Crystal record: KSr2InBr6 (R3)

The starting structure is a calculated one from the Alexandria database (agm004956226).

Method
r2SCAN: meta-GGA DFT (our DFT code), gave the structure
HSE06: hybrid DFT (VASP), relaxed for itself
PBEsol: plane-wave DFT (our DFT code), relaxed for itself
MACE-MPA-0: machine-learned potential, relaxed for itself

Computing times, on virtual CPUs of a shared AMD EPYC server
Method | k-points | One run
r2SCAN (our DFT code) | 4×4×4 | 1.9 min on 1 CPU
PBEsol (our DFT code) | 4×4×4 | 39 s on 1 CPU
rMS-RPBEl (VASP) | 4×4×4 | not given
r2SCAN+SOC (our DFT code) | 4×4×4 | 2.8 min on 2 CPUs
B1WC (VASP) | 2×2×2 | not given
HSE06 (VASP) | 2×2×2 | not given
MACE-MPA-0 | n/a | under 1 s on 1 CPU
One run is the wall time to compute the 10-atom cell from scratch, at fixed geometry with those k-points, plus any analysis of its bands, orbitals and charges, which differs between methods. Semilocal runs correct the energies, forces and stresses of B1WC (VASP) and HSE06 (VASP) for a coarse k-mesh, and a single run's time leaves them out.

The formation energy's elemental references include the Br2 molecule. The HSE06 k-mesh is coarse, which can put its gap about 0.05 eV off.

Structure
The crystal is trigonal, R3 (No. 146, hexagonal axes), with a = 8.106 Å, c = 20.506 Å. Its sites are K 3a (0, 0, 0.9995); Br 9b (0.0634, 0.3571, 0.2819), 9b (0.3145, 0.2648, 0.1175); Sr 3a (0, 0, 0.2115), 3a (0, 0, 0.7113); In 3a (0, 0, 0.5008). K has 6 Br at 3.29 to 3.39 Å; Sr has 6 Br at 3.02 to 3.08 Å; In has 6 Br at 3.33 to 3.34 Å.

Properties
Band gap (eV): r2SCAN gives 3.92, HSE06 gives 4.47, PBEsol gives 3.48
Formation energy (eV/atom): r2SCAN gives −2.086, HSE06 gives −1.954, PBEsol gives −1.860, MACE-MPA-0 gives −1.917
Volume per atom (Å³): r2SCAN gives 38.90, HSE06 gives 39.61, PBEsol gives 37.49, MACE-MPA-0 gives 40.24
Mean static permittivity: r2SCAN gives 8.6, PBEsol gives 8.1
Bulk modulus (GPa): PBEsol gives 18, MACE-MPA-0 gives 18
Harmonic-mean electron mass (m_e): r2SCAN gives 0.905, HSE06 gives 0.877, PBEsol gives 0.908
Harmonic-mean hole mass (m_e): r2SCAN gives 5.46, HSE06 gives 6.33, PBEsol gives 6.53

In r2SCAN the gap is direct; the valence edge is mainly Br p and In s.

Stability
At 0 K, r2SCAN finds no imaginary vibration at the zone centre.